Relaxed structures: WIr3

One point defect at a time was put into WIr3: Ir-on-W antisite; Ir vacancy; O interstitial. The perfect cell has 32 atoms. Its lattice was held, and the atoms relaxed.

WIr3 (Pm-3m), relaxed in r2SCAN (VASP):
{"group": "Pm-3m", "cell": {"a": 3.877}, "sites": [["Ir", "3c", 0, 0.5, 0.5], ["W", "1a", 0, 0, 0]]}

A neutral Ir-on-W antisite in WIr3 (Pm-3m), 32-atom cell, relaxed in r2SCAN (VASP):
{"group": "Pm-3m", "cell": {"a": 7.754}, "sites": [["Ir", "1a", 0, 0, 0], ["Ir", "12i", 0, 0.2517, 0.2517], ["Ir", "12j", 0.2505, 0.2505, 0.5], ["W", "1b", 0.5, 0.5, 0.5], ["W", "3c", 0, 0.5, 0.5], ["W", "3d", 0, 0, 0.5]]}

A neutral Ir-on-W antisite in WIr3 (Pm-3m), 32-atom cell, relaxed in PBEsol (VASP):
{"group": "Pm-3m", "cell": {"a": 7.718}, "sites": [["Ir", "1a", 0, 0, 0], ["Ir", "12i", 0, 0.2514, 0.2514], ["Ir", "12j", 0.2504, 0.2504, 0.5], ["W", "1b", 0.5, 0.5, 0.5], ["W", "3c", 0, 0.5, 0.5], ["W", "3d", 0, 0, 0.5]]}

A neutral Ir vacancy in WIr3 (Pm-3m), 32-atom cell, relaxed in r2SCAN (VASP):
{"group": "P4/mmm", "cell": {"a": 7.754, "c": 7.754}, "sites": [["Ir", "1b", 0, 0, 0.5], ["Ir", "1c", 0.5, 0.5, 0], ["Ir", "1d", 0.5, 0.5, 0.5], ["Ir", "2e", 0, 0.5, 0.5], ["Ir", "2f", 0, 0.5, 0], ["Ir", "8s", 0, 0.2498, 0.2491], ["Ir", "8t", 0.2502, 0.5, 0.2507], ["W", "4j", 0.2386, 0.2386, 0], ["W", "4k", 0.252, 0.252, 0.5]]}

A neutral Ir vacancy in WIr3 (Pm-3m), 32-atom cell, relaxed in PBEsol (VASP):
{"group": "P4/mmm", "cell": {"a": 7.718, "c": 7.718}, "sites": [["Ir", "1b", 0, 0, 0.5], ["Ir", "1c", 0.5, 0.5, 0], ["Ir", "1d", 0.5, 0.5, 0.5], ["Ir", "2e", 0, 0.5, 0.5], ["Ir", "2f", 0, 0.5, 0], ["Ir", "8s", 0, 0.2497, 0.2495], ["Ir", "8t", 0.2502, 0.5, 0.2503], ["W", "4j", 0.2393, 0.2393, 0], ["W", "4k", 0.2518, 0.2518, 0.5]]}

A neutral O interstitial in WIr3 (Pm-3m), 32-atom cell, relaxed in r2SCAN (VASP):
{"group": "P4/mmm", "cell": {"a": 7.754, "c": 7.754}, "sites": [["Ir", "4l", 0, 0.28, 0], ["Ir", "4m", 0, 0.2466, 0.5], ["Ir", "4n", 0.2572, 0.5, 0], ["Ir", "4o", 0.2501, 0.5, 0.5], ["Ir", "8r", 0.2505, 0.2505, 0.2496], ["O", "1a", 0, 0, 0], ["W", "2g", 0, 0, 0.2609], ["W", "2h", 0.5, 0.5, 0.2495], ["W", "4i", 0, 0.5, 0.2516]]}

A neutral O interstitial in WIr3 (Pm-3m), 32-atom cell, relaxed in PBEsol (VASP):
{"group": "P4/mmm", "cell": {"a": 7.718, "c": 7.718}, "sites": [["Ir", "4l", 0, 0.2791, 0], ["Ir", "4m", 0, 0.2468, 0.5], ["Ir", "4n", 0.2566, 0.5, 0], ["Ir", "4o", 0.25, 0.5, 0.5], ["Ir", "8r", 0.2507, 0.2507, 0.2496], ["O", "1a", 0, 0, 0], ["W", "2g", 0, 0, 0.2602], ["W", "2h", 0.5, 0.5, 0.2495], ["W", "4i", 0, 0.5, 0.2522]]}
